Relaxed structures: WMoO6

A uniaxial stress strained WMoO6 along [001]. Positive strain is tensile. Indices refer to the conventional cell of the ordered crystal (P21/m). The atoms and the rest of the lattice relaxed, so that the only stress is the imposed one.

WMoO6 (P21/m), relaxed in rev-vdW-DF2 (VASP):
{"group": "P2_1/m", "cell": {"a": 3.84, "b": 3.738, "c": 14.206, "beta": 91.66}, "sites": [["Mo", "2e", 0.0499, 0.25, 0.8975], ["O", "2e", 0.0048, 0.25, 0.4136], ["O", "2e", 0.0064, 0.25, 0.7792], ["O", "2e", 0.0089, 0.25, 0.0663], ["O", "2e", 0.4909, 0.75, 0.0846], ["O", "2e", 0.491, 0.75, 0.4334], ["O", "2e", 0.497, 0.25, 0.2754], ["W", "2e", 0.472, 0.75, 0.6044]]}

WMoO6 (P21/m), -1% uniaxial strain along [001], relaxed in rev-vdW-DF2 (VASP):
{"group": "P2_1/m", "cell": {"a": 3.843, "b": 3.741, "c": 14.067, "beta": 91.69}, "sites": [["Mo", "2e", 0.0505, 0.25, 0.8968], ["O", "2e", 0.005, 0.25, 0.4131], ["O", "2e", 0.006, 0.25, 0.7774], ["O", "2e", 0.0087, 0.25, 0.0668], ["O", "2e", 0.4908, 0.75, 0.0852], ["O", "2e", 0.491, 0.75, 0.4329], ["O", "2e", 0.497, 0.25, 0.2736], ["W", "2e", 0.4711, 0.75, 0.605]]}

WMoO6 (P21/m), -2% uniaxial strain along [001], relaxed in rev-vdW-DF2 (VASP):
{"group": "P2_1/m", "cell": {"a": 3.845, "b": 3.745, "c": 13.925, "beta": 91.72}, "sites": [["Mo", "2e", 0.0511, 0.25, 0.8962], ["O", "2e", 0.0052, 0.25, 0.4126], ["O", "2e", 0.0057, 0.25, 0.7756], ["O", "2e", 0.0084, 0.25, 0.0673], ["O", "2e", 0.4907, 0.75, 0.0857], ["O", "2e", 0.4911, 0.75, 0.4324], ["O", "2e", 0.4969, 0.25, 0.2718], ["W", "2e", 0.4703, 0.75, 0.6056]]}

WMoO6 (P21/m), -3% uniaxial strain along [001], relaxed in rev-vdW-DF2 (VASP):
{"group": "P2_1/m", "cell": {"a": 3.847, "b": 3.749, "c": 13.783, "beta": 91.74}, "sites": [["Mo", "2e", 0.0517, 0.25, 0.8957], ["O", "2e", 0.0053, 0.25, 0.4121], ["O", "2e", 0.0054, 0.25, 0.7738], ["O", "2e", 0.008, 0.25, 0.0677], ["O", "2e", 0.4906, 0.75, 0.0862], ["O", "2e", 0.4913, 0.75, 0.4319], ["O", "2e", 0.4969, 0.25, 0.2699], ["W", "2e", 0.4696, 0.75, 0.6062]]}

WMoO6 (P21/m), -3% uniaxial strain along [001], other dimensions held, relaxed in rev-vdW-DF2 (VASP):
{"group": "P2_1/m", "cell": {"a": 3.84, "b": 3.738, "c": 13.784, "beta": 91.62}, "sites": [["Mo", "2e", 0.051, 0.25, 0.8953], ["O", "2e", 0.0051, 0.25, 0.4119], ["O", "2e", 0.006, 0.25, 0.7735], ["O", "2e", 0.0086, 0.25, 0.0677], ["O", "2e", 0.4905, 0.75, 0.0863], ["O", "2e", 0.4909, 0.75, 0.432], ["O", "2e", 0.497, 0.25, 0.2695], ["W", "2e", 0.4708, 0.75, 0.6067]]}
